Crystal record: MoVPt2Se8 (P2/m)

MoVPt2Se8 was derived from ZrVPt2Se8 (P2/m; itself made from PtSe2 by substitution) by replacing Zr by Mo.

r2SCAN+rVV10: meta-GGA DFT (our DFT code), gave the structure
HSE06: hybrid DFT (our DFT code), at the r2SCAN+rVV10 geometry

Computing times, on virtual CPUs of a shared AMD EPYC server
Method | k-points | One run
r2SCAN+rVV10 (our DFT code) | 5×8×3 | 2 min on 2 CPUs
r2SCAN+rVV10 (VASP) | 5×8×3 | not given
HSE06 (our DFT code) | 5×8×3 | 2 min on 16 CPUs
PBEsol+DMFT (w2dynamics) | 10×6×4 | not given
One run is the wall time to compute the 12-atom cell from scratch, at fixed geometry with those k-points, plus any analysis of its bands, orbitals and charges, which differs between methods. DMFT's k-points and times are for primitive cells, which can have fewer atoms, and one run covers its bands and all the iterations of its loop.

A machine-learned potential finds that this structure, once disturbed, distorts and gains at least 62 meV per atom. r2SCAN+rVV10 tends to overstate a metal's moments. HSE06 tends to make a metal's bands too wide and its moments too large, so a GGA is often nearer to measurement. The density of states is a broadened average over interpolated bands, and can be 20% or more from the value at the Fermi level itself. Bulk MoVPt2Se8 was computed with parallel spins. At its relaxed geometry under rVV10, the lower of two antiparallel starts ends within 15 meV per magnetic atom, so the true order is left open. That test may not hold for r2SCAN+rVV10, which finds much larger moments.

Formation energy (eV/atom): r2SCAN+rVV10 gives −0.471
Spin moment per atom (μB): r2SCAN+rVV10 gives 0.26, HSE06 gives 0.28
Volume per atom (Å³): r2SCAN+rVV10 gives 21.32
Density of states within 0.4 eV of E_F (states/eV per atom): r2SCAN+rVV10 gives 0.41, HSE06 gives 0.27

It has no band gap in r2SCAN+rVV10. It has none in HSE06 either. In VASP, r2SCAN+rVV10 gives a spin moment per atom of 0.11 μB and a density of states within 0.4 eV of E_F of 0.51 states/eV per atom. rVV10 in our DFT code disagrees on the density of states within 0.4 eV of E_F, giving 0.58 states/eV per atom. GAM in the program VASP disagrees on the density of states within 0.4 eV of E_F, giving 0.53 states/eV per atom. Dynamical mean-field theory (PBEsol+DMFT in w2dynamics; U = 3.2 eV and J = 0.53 eV on Mo d; U = 4.9 eV and J = 0.64 eV on V d; a static U of 3 eV on Se p) describes the paramagnet at 600 K. Such results depend on U and J, and some true Mott insulators stay metals. The paramagnet is a metal whose quasiparticles are damped, so its mass enhancement is rough. It has a mass enhancement of 2.5 and unscreened d moments of up to 1.5 μB.

data_MoVPt2Se8
_symmetry_space_group_name_H-M 'P2/m'
_symmetry_Int_Tables_number 10
_cell_length_a 6.394
_cell_length_b 3.583
_cell_length_c 11.168
_cell_angle_alpha 90
_cell_angle_beta 90.19
_cell_angle_gamma 90
loop_
_atom_site_label
_atom_site_fract_x
_atom_site_fract_y
_atom_site_fract_z
V1 0 0 0.5
Se1 0.1697 0.5 0.3754
Se2 0.8389 0.5 0.1276
Se3 0.3342 0 0.6249
Se4 0.3243 0 0.1313
Mo1 0.5 0.5 0
Pt1 0 0 0
Pt2 0.5 0.5 0.5